Relaxed structures: RhIn2

The crystal structure of RhIn2 was changed from I4/mcm to P4/mmm or Fm-3m. The composition was held, and the atoms and the lattice relaxed within each structure's symmetry.

RhIn2 (I4/mcm), relaxed in r2SCAN-L (VASP):
{"group": "I4/mcm", "cell": {"a": 6.448, "c": 5.918}, "sites": [["In", "8h", 0.1864, 0.3136, 0.5], ["Rh", "4a", 0, 0, 0.25]]}

RhIn2 (I4/mcm), relaxed in WC (SIESTA):
{"group": "I4/mcm", "cell": {"a": 6.408, "c": 5.794}, "sites": [["In", "8h", 0.1769, 0.3231, 0.5], ["Rh", "4a", 0, 0, 0.25]]}

RhIn2 (P4/mmm), relaxed in PBEsol (our DFT code):
{"group": "P4/mmm", "cell": {"a": 4.561, "c": 2.991}, "sites": [["In", "2e", 0, 0.5, 0.5], ["Rh", "1a", 0, 0, 0]]}

RhIn2 (P4/mmm), relaxed in r2SCAN-L (VASP):
{"group": "P4/mmm", "cell": {"a": 4.614, "c": 3.031}, "sites": [["In", "2e", 0, 0.5, 0.5], ["Rh", "1a", 0, 0, 0]]}

RhIn2 (P4/mmm), relaxed in WC (SIESTA):
{"group": "P4/mmm", "cell": {"a": 4.593, "c": 3.009}, "sites": [["In", "2e", 0, 0.5, 0.5], ["Rh", "1a", 0, 0, 0]]}

RhIn2 (Fm-3m), relaxed in PBEsol (our DFT code):
{"group": "Fm-3m", "cell": {"a": 6.287}, "sites": [["In", "8c", 0.25, 0.25, 0.25], ["Rh", "4a", 0, 0, 0]]}

RhIn2 (Fm-3m), relaxed in r2SCAN-L (VASP):
{"group": "Fm-3m", "cell": {"a": 6.366}, "sites": [["In", "8c", 0.25, 0.25, 0.25], ["Rh", "4a", 0, 0, 0]]}

RhIn2 (Fm-3m), relaxed in WC (SIESTA):
{"group": "Fm-3m", "cell": {"a": 6.331}, "sites": [["In", "8c", 0.25, 0.25, 0.25], ["Rh", "4a", 0, 0, 0]]}
